Relaxed structures: CuAuTe

Films of CuAuTe with (010) faces were cut to different thicknesses. Each has the bulk's composition, and bare surfaces. Indices refer to the conventional cell of the ordered crystal (Cmcm). The in-plane lattice was held at the bulk's, and all atoms relaxed.

The (010) surface of CuAuTe (Cmcm), 4.4 Å film, relaxed in PBEsol (VASP):
6
Lattice="6.7558 0 0 0 4.3513 0 0 0 16.6297" pbc="T T F"
Te 5.067 2.176 6.482
Au 5.067 0 7.977
Cu 0 2.176 8.315
Cu 3.378 2.176 8.315
Au 1.689 0 8.652
Te 1.689 2.176 10.148

The (010) surface of CuAuTe (Cmcm), 8.9 Å film, relaxed in PBEsol (VASP):
12
Lattice="6.7558 0 0 0 4.3513 0 0 0 21.0563" pbc="T T F"
Te 5.067 2.176 6.494
Au 5.067 0 8.131
Cu 0 2.176 8.306
Cu 3.378 2.176 8.306
Au 1.689 0 8.584
Te 1.689 2.176 10.139
Te 5.067 0 10.918
Au 5.067 2.176 12.473
Cu 0 0 12.75
Cu 3.378 0 12.75
Au 1.689 2.176 12.925
Te 1.689 0 14.563

The (010) surface of CuAuTe (Cmcm), 13.3 Å film, relaxed in PBEsol (VASP):
18
Lattice="6.7558 0 0 0 4.3513 0 0 0 25.483" pbc="T T F"
Te 5.067 2.176 6.512
Au 5.067 0 8.159
Cu 3.396 2.176 8.343
Cu 6.738 2.176 8.343
Au 1.689 0 8.59
Te 1.689 2.176 10.155
Te 5.067 0 10.929
Au 5.067 2.176 12.603
Cu 0 0 12.741
Cu 3.378 0 12.741
Au 1.689 2.176 12.88
Te 1.689 0 14.554
Te 5.067 2.176 15.328
Au 5.067 0 16.893
Cu 0.018 2.176 17.14
Cu 3.36 2.176 17.14
Au 1.689 0 17.324
Te 1.689 2.176 18.971

The (010) surface of CuAuTe (Cmcm), 17.7 Å film, relaxed in PBEsol (VASP):
24
Lattice="6.7558 0 0 0 4.3513 0 0 0 29.9097" pbc="T T F"
Te 5.067 2.176 6.506
Au 5.067 0 8.153
Cu 3.398 2.176 8.34
Cu 6.735 2.176 8.34
Au 1.689 0 8.585
Te 1.689 2.176 10.148
Te 5.067 0 10.932
Au 5.067 2.176 12.62
Cu 3.389 0 12.758
Cu 6.745 0 12.758
Au 1.689 2.176 12.874
Te 1.689 0 14.56
Te 5.067 2.176 15.35
Au 5.067 0 17.036
Cu 0.011 2.176 17.151
Cu 3.367 2.176 17.151
Au 1.689 0 17.29
Te 1.689 2.176 18.977
Te 5.067 0 19.761
Au 5.067 2.176 21.325
Cu 0.02 0 21.569
Cu 3.358 0 21.569
Au 1.689 2.176 21.756
Te 1.689 0 23.404
